Relaxed structures: SrRuO3

In SrRuO3, every Ru atom was replaced by Ti, Zr, Nb or Sn. Each began in the structure of SrRuO3, and the atoms and the lattice relaxed within its symmetry.

SrRuO3 (Pm-3m), spin-polarized, unstable to distortion according to a learned potential, relaxed in AM05 (VASP):
{"group": "Pm-3m", "cell": {"a": 3.912}, "sites": [["O", "3d", 0, 0, 0.5], ["Ru", "1a", 0, 0, 0], ["Sr", "1b", 0.5, 0.5, 0.5]]}

SrZrO3 (Pm-3m), unstable to distortion according to a learned potential, relaxed in AM05 (VASP):
{"group": "Pm-3m", "cell": {"a": 4.139}, "sites": [["O", "3d", 0, 0, 0.5], ["Sr", "1b", 0.5, 0.5, 0.5], ["Zr", "1a", 0, 0, 0]]}

SrNbO3 (Pm-3m), unstable to distortion according to a learned potential, relaxed in PBEsol (our DFT code):
{"group": "Pm-3m", "cell": {"a": 4.018}, "sites": [["Nb", "1a", 0, 0, 0], ["O", "3d", 0, 0, 0.5], ["Sr", "1b", 0.5, 0.5, 0.5]]}

SrNbO3 (Pm-3m), unstable to distortion according to a learned potential, relaxed in AM05 (VASP):
{"group": "Pm-3m", "cell": {"a": 4.021}, "sites": [["Nb", "1a", 0, 0, 0], ["O", "3d", 0, 0, 0.5], ["Sr", "1b", 0.5, 0.5, 0.5]]}

SrSnO3 (Pm-3m), held on the lattice of SrRuO3, relaxed in AM05 (VASP):
{"group": "Pm-3m", "cell": {"a": 3.912}, "sites": [["O", "3d", 0, 0, 0.5], ["Sn", "1a", 0, 0, 0], ["Sr", "1b", 0.5, 0.5, 0.5]]}
